Be2Si2BiSb3 (C2)

This crystal was built from BeSiSb2 (I-42d) by replacing 25% of the Sb by Bi in an ordered pattern.

Structure relaxed by r2SCAN in our DFT code. Relaxed separately: the hybrid HSE06 (our DFT code), PBEsol (our DFT code) and the hybrid HISS+SOC (our DFT code).

Computing times, on virtual CPUs of a shared AMD EPYC server
Method | k-points | One run
r2SCAN (our DFT code) | 6×6×6 | 2.7 min on 1 CPU
PBEsol (our DFT code) | 6×6×6 | 86 s on 1 CPU
SCAN+rVV10 (VASP) | 6×6×6 | not given
HSE06 (our DFT code) | 3×3×3 | 1.7 min on 1 CPU
HISS+SOC (our DFT code) | 3×3×3 | 3.4 min on 6 CPUs
One run is the wall time to compute the 8-atom cell from scratch, at fixed geometry with those k-points, plus any analysis of its bands, orbitals and charges, which differs between methods. Semilocal runs correct the energies, forces and stresses of HSE06 (our DFT code) and HISS+SOC (our DFT code) for a coarse k-mesh, and a single run's time leaves them out.

HISS is a doubly range-separated hybrid on PBE, with exact exchange only at middle range. The HSE06 k-mesh is coarse, which can put its gap about 0.05 eV off.

{"space_group": "C2 (No. 5)", "abc_angstrom": [13.118, 5.852, 5.871], "angles": [90, 116.53, 90], "sites": [["Be", "4c", 0.1288, 0.1304, 0.3693], ["Si", "4c", 0.3742, 0.1194, 0.1211], ["Bi", "2b", 0, 0.9032, 0.5], ["Sb", "4c", 0.2498, 0.3725, 0.7308], ["Sb", "2a", 0, 0.3521, 0]]}

Property | Method and value
Band gap (eV) | r2SCAN gives 0.57, HSE06 gives 0.86, PBEsol gives 0.28, HISS+SOC gives 0.74
Formation energy (eV/atom) | r2SCAN gives 0.095, HSE06 gives 0.076, PBEsol gives 0.150
Volume per atom (Å³) | r2SCAN gives 25.20, HSE06 gives 24.93, PBEsol gives 24.75, HISS+SOC gives 24.69
Bulk modulus (GPa) | PBEsol gives 59
Harmonic-mean electron mass (m_e) | r2SCAN gives 0.314, HSE06 gives 0.304, HISS+SOC gives 0.348
Harmonic-mean hole mass (m_e) | r2SCAN gives 0.20, HSE06 gives 0.16, HISS+SOC gives 0.17

In r2SCAN the gap is indirect; the valence edge is mainly Sb p and Bi p; the conduction edge is mainly Sb p and Si s.

At 0 K, r2SCAN finds no imaginary vibration at the zone centre. In r2SCAN it is unstable against its elements.